Relaxed structures: TaNbN2

Biaxial strain was applied to TaNbN2 in the (010) plane. Positive strain is tensile. Indices refer to the conventional cell of the ordered crystal (Cm). The atoms and the rest of the lattice relaxed, so that the only stress is the imposed one.

TaNbN2 (Cm), relaxed in r2SCAN (VASP):
{"group": "Cm", "cell": {"a": 16.889, "b": 3.24, "c": 5.681, "beta": 90.31}, "sites": [["N", "2a", 0.0705, 0.5, 0.3622], ["N", "2a", 0.1121, 0, 0.9341], ["N", "2a", 0.2102, 0, 0.3273], ["N", "2a", 0.2923, 0.5, 0.8216], ["N", "2a", 0.3861, 0.5, 0.4281], ["N", "2a", 0.4294, 0, 0.8592], ["Nb", "2a", 0.1088, 0, 0.5654], ["Nb", "2a", 0.2362, 0, 0.9628], ["Nb", "2a", 0.3908, 0.5, 0.0616], ["Ta", "2a", 0.0422, 0.5, 0.0095], ["Ta", "2a", 0.2636, 0.5, 0.469], ["Ta", "2a", 0.4578, 0, 0.509]]}

TaNbN2 (Cm), relaxed in PBEsol (VASP):
{"group": "Cm", "cell": {"a": 16.868, "b": 3.204, "c": 5.646, "beta": 90.27}, "sites": [["N", "2a", 0.0701, 0.5, 0.3604], ["N", "2a", 0.1129, 0, 0.9315], ["N", "2a", 0.2083, 0, 0.3276], ["N", "2a", 0.2937, 0.5, 0.8233], ["N", "2a", 0.3856, 0.5, 0.4269], ["N", "2a", 0.43, 0, 0.8577], ["Nb", "2a", 0.1094, 0, 0.5647], ["Nb", "2a", 0.2355, 0, 0.9676], ["Nb", "2a", 0.3904, 0.5, 0.0616], ["Ta", "2a", 0.0427, 0.5, 0.0087], ["Ta", "2a", 0.2641, 0.5, 0.4723], ["Ta", "2a", 0.4573, 0, 0.5079]]}

TaNbN2 (Cm), -1% biaxial strain in the (010) plane, relaxed in r2SCAN (VASP):
{"group": "Cm", "cell": {"a": 16.72, "b": 3.278, "c": 5.627, "beta": 90.33}, "sites": [["N", "2a", 0.0725, 0.5, 0.3635], ["N", "2a", 0.1119, 0, 0.9372], ["N", "2a", 0.2106, 0, 0.3268], ["N", "2a", 0.2917, 0.5, 0.8209], ["N", "2a", 0.3866, 0.5, 0.431], ["N", "2a", 0.4272, 0, 0.8605], ["Nb", "2a", 0.1085, 0, 0.5659], ["Nb", "2a", 0.2366, 0, 0.9595], ["Nb", "2a", 0.3912, 0.5, 0.062], ["Ta", "2a", 0.0419, 0.5, 0.0089], ["Ta", "2a", 0.2631, 0.5, 0.4652], ["Ta", "2a", 0.458, 0, 0.5086]]}

TaNbN2 (Cm), -1% biaxial strain in the (010) plane, relaxed in PBEsol (VASP):
{"group": "Cm", "cell": {"a": 16.698, "b": 3.244, "c": 5.589, "beta": 90.28}, "sites": [["N", "2a", 0.0723, 0.5, 0.3618], ["N", "2a", 0.1127, 0, 0.9354], ["N", "2a", 0.2089, 0, 0.3266], ["N", "2a", 0.2929, 0.5, 0.8224], ["N", "2a", 0.3861, 0.5, 0.4303], ["N", "2a", 0.4276, 0, 0.8591], ["Nb", "2a", 0.1088, 0, 0.5652], ["Nb", "2a", 0.2361, 0, 0.9635], ["Nb", "2a", 0.391, 0.5, 0.062], ["Ta", "2a", 0.0425, 0.5, 0.008], ["Ta", "2a", 0.2635, 0.5, 0.4682], ["Ta", "2a", 0.4575, 0, 0.5075]]}

TaNbN2 (Cm), -2% biaxial strain in the (010) plane, relaxed in r2SCAN (VASP):
{"group": "Cm", "cell": {"a": 16.551, "b": 3.32, "c": 5.57, "beta": 90.33}, "sites": [["N", "2a", 0.0749, 0.5, 0.3649], ["N", "2a", 0.1119, 0, 0.9398], ["N", "2a", 0.2114, 0, 0.3263], ["N", "2a", 0.2907, 0.5, 0.8201], ["N", "2a", 0.3869, 0.5, 0.4337], ["N", "2a", 0.4248, 0, 0.8619], ["Nb", "2a", 0.108, 0, 0.5662], ["Nb", "2a", 0.2372, 0, 0.9565], ["Nb", "2a", 0.3916, 0.5, 0.0623], ["Ta", "2a", 0.0417, 0.5, 0.0086], ["Ta", "2a", 0.2627, 0.5, 0.4614], ["Ta", "2a", 0.4583, 0, 0.5085]]}

TaNbN2 (Cm), -2% biaxial strain in the (010) plane, relaxed in PBEsol (VASP):
{"group": "Cm", "cell": {"a": 16.529, "b": 3.29, "c": 5.533, "beta": 90.28}, "sites": [["N", "2a", 0.0746, 0.5, 0.3637], ["N", "2a", 0.1125, 0, 0.9391], ["N", "2a", 0.2097, 0, 0.3259], ["N", "2a", 0.292, 0.5, 0.8216], ["N", "2a", 0.3865, 0.5, 0.434], ["N", "2a", 0.4252, 0, 0.8611], ["Nb", "2a", 0.1082, 0, 0.5654], ["Nb", "2a", 0.2369, 0, 0.9588], ["Nb", "2a", 0.3916, 0.5, 0.0622], ["Ta", "2a", 0.0424, 0.5, 0.0077], ["Ta", "2a", 0.2628, 0.5, 0.463], ["Ta", "2a", 0.4576, 0, 0.5075]]}

TaNbN2 (Cm), -3% biaxial strain in the (010) plane, relaxed in r2SCAN (VASP):
{"group": "Cm", "cell": {"a": 16.382, "b": 3.367, "c": 5.513, "beta": 90.33}, "sites": [["N", "2a", 0.0778, 0.5, 0.3667], ["N", "2a", 0.112, 0, 0.9419], ["N", "2a", 0.2126, 0, 0.3255], ["N", "2a", 0.2892, 0.5, 0.819], ["N", "2a", 0.387, 0.5, 0.4364], ["N", "2a", 0.4218, 0, 0.8636], ["Nb", "2a", 0.1073, 0, 0.566], ["Nb", "2a", 0.238, 0, 0.9539], ["Nb", "2a", 0.3922, 0.5, 0.0621], ["Ta", "2a", 0.0416, 0.5, 0.009], ["Ta", "2a", 0.2621, 0.5, 0.4574], ["Ta", "2a", 0.4584, 0, 0.5087]]}

TaNbN2 (Cm), -3% biaxial strain in the (010) plane, relaxed in PBEsol (VASP):
{"group": "Cm", "cell": {"a": 16.361, "b": 3.337, "c": 5.476, "beta": 90.28}, "sites": [["N", "2a", 0.0771, 0.5, 0.3655], ["N", "2a", 0.1124, 0, 0.9417], ["N", "2a", 0.2106, 0, 0.3254], ["N", "2a", 0.2908, 0.5, 0.8208], ["N", "2a", 0.3868, 0.5, 0.437], ["N", "2a", 0.4227, 0, 0.863], ["Nb", "2a", 0.1075, 0, 0.5651], ["Nb", "2a", 0.2377, 0, 0.9554], ["Nb", "2a", 0.3922, 0.5, 0.062], ["Ta", "2a", 0.0425, 0.5, 0.0078], ["Ta", "2a", 0.2621, 0.5, 0.4589], ["Ta", "2a", 0.4576, 0, 0.5075]]}

TaNbN2 (Cm), -3% biaxial strain in the (010) plane, other dimensions held, relaxed in r2SCAN (VASP):
{"group": "Cm", "cell": {"a": 16.382, "b": 3.239, "c": 5.513, "beta": 90.33}, "sites": [["N", "2a", 0.076, 0.5, 0.3626], ["N", "2a", 0.1128, 0, 0.9416], ["N", "2a", 0.2096, 0, 0.3236], ["N", "2a", 0.2919, 0.5, 0.8189], ["N", "2a", 0.3863, 0.5, 0.4366], ["N", "2a", 0.4238, 0, 0.8599], ["Nb", "2a", 0.1083, 0, 0.5677], ["Nb", "2a", 0.2372, 0, 0.9577], ["Nb", "2a", 0.3915, 0.5, 0.0645], ["Ta", "2a", 0.041, 0.5, 0.0082], ["Ta", "2a", 0.2628, 0.5, 0.4609], ["Ta", "2a", 0.459, 0, 0.5078]]}

TaNbN2 (Cm), -3% biaxial strain in the (010) plane, other dimensions held, relaxed in PBEsol (VASP):
{"group": "Cm", "cell": {"a": 16.361, "b": 3.204, "c": 5.476, "beta": 90.28}, "sites": [["N", "2a", 0.076, 0.5, 0.3606], ["N", "2a", 0.1136, 0, 0.9414], ["N", "2a", 0.2079, 0, 0.3234], ["N", "2a", 0.2933, 0.5, 0.8203], ["N", "2a", 0.3858, 0.5, 0.4374], ["N", "2a", 0.4239, 0, 0.8584], ["Nb", "2a", 0.1084, 0, 0.5676], ["Nb", "2a", 0.2368, 0, 0.96], ["Nb", "2a", 0.3914, 0.5, 0.0651], ["Ta", "2a", 0.0412, 0.5, 0.0066], ["Ta", "2a", 0.263, 0.5, 0.4628], ["Ta", "2a", 0.4588, 0, 0.5064]]}
